Relaxed structures: Ga2BAs3

In Ga2BAs3, every As atom was replaced by P or Sb. Each began in the structure of Ga2BAs3, and the atoms and the lattice relaxed within its symmetry.

Ga2BAs3 (P3m1), relaxed in PBEsol (VASP):
{"group": "P3m1", "cell": {"a": 3.797, "c": 9.415}, "sites": [["As", "1a", 0, 0, 0.247], ["As", "1b", "1/3", "2/3", 0.8913], ["As", "1c", "2/3", "1/3", 0.605], ["B", "1b", "1/3", "2/3", 0.6718], ["Ga", "1a", 0, 0, 0.9896], ["Ga", "1c", "2/3", "1/3", 0.3453]]}

Ga2BAs3 (P3m1), relaxed in LDA (Quantum ESPRESSO):
{"group": "P3m1", "cell": {"a": 3.766, "c": 9.336}, "sites": [["As", "1a", 0, 0, 0.247], ["As", "1b", "1/3", "2/3", 0.8916], ["As", "1c", "2/3", "1/3", 0.6048], ["B", "1b", "1/3", "2/3", 0.6717], ["Ga", "1a", 0, 0, 0.9897], ["Ga", "1c", "2/3", "1/3", 0.3453]]}

Ga2BP3 (P3m1), relaxed in LDA (Quantum ESPRESSO):
{"group": "P3m1", "cell": {"a": 3.602, "c": 8.946}, "sites": [["B", "1b", "1/3", "2/3", 0.672], ["Ga", "1a", 0, 0, 0.9892], ["Ga", "1c", "2/3", "1/3", 0.3464], ["P", "1a", 0, 0, 0.2467], ["P", "1b", "1/3", "2/3", 0.8893], ["P", "1c", "2/3", "1/3", 0.6063]]}

Ga2BSb3 (P3m1), relaxed in PBEsol (VASP):
{"group": "P3m1", "cell": {"a": 4.111, "c": 10.201}, "sites": [["B", "1b", "1/3", "2/3", 0.6696], ["Ga", "1a", 0, 0, 0.9907], ["Ga", "1c", "2/3", "1/3", 0.3454], ["Sb", "1a", 0, 0, 0.2475], ["Sb", "1b", "1/3", "2/3", 0.8932], ["Sb", "1c", "2/3", "1/3", 0.6036]]}

Ga2BSb3 (P3m1), relaxed in LDA (Quantum ESPRESSO):
{"group": "P3m1", "cell": {"a": 4.07, "c": 10.096}, "sites": [["B", "1b", "1/3", "2/3", 0.6698], ["Ga", "1a", 0, 0, 0.9908], ["Ga", "1c", "2/3", "1/3", 0.3452], ["Sb", "1a", 0, 0, 0.2474], ["Sb", "1b", "1/3", "2/3", 0.8933], ["Sb", "1c", "2/3", "1/3", 0.6035]]}

Ga2BP3 (P3m1), held on the lattice of Ga2BAs3, relaxed in PBEsol (VASP):
{"group": "P3m1", "cell": {"a": 3.798, "c": 9.412}, "sites": [["B", "1b", "1/3", "2/3", 0.6764], ["Ga", "1a", 0, 0, 0.9866], ["Ga", "1c", "2/3", "1/3", 0.3438], ["P", "1a", 0, 0, 0.2471], ["P", "1b", "1/3", "2/3", 0.8898], ["P", "1c", "2/3", "1/3", 0.6063]]}

Ga2BP3 (P3m1), held on the lattice of Ga2BAs3, relaxed in LDA (Quantum ESPRESSO):
{"group": "P3m1", "cell": {"a": 3.766, "c": 9.332}, "sites": [["B", "1b", "1/3", "2/3", 0.6762], ["Ga", "1a", 0, 0, 0.9868], ["Ga", "1c", "2/3", "1/3", 0.3438], ["P", "1a", 0, 0, 0.2471], ["P", "1b", "1/3", "2/3", 0.89], ["P", "1c", "2/3", "1/3", 0.6062]]}
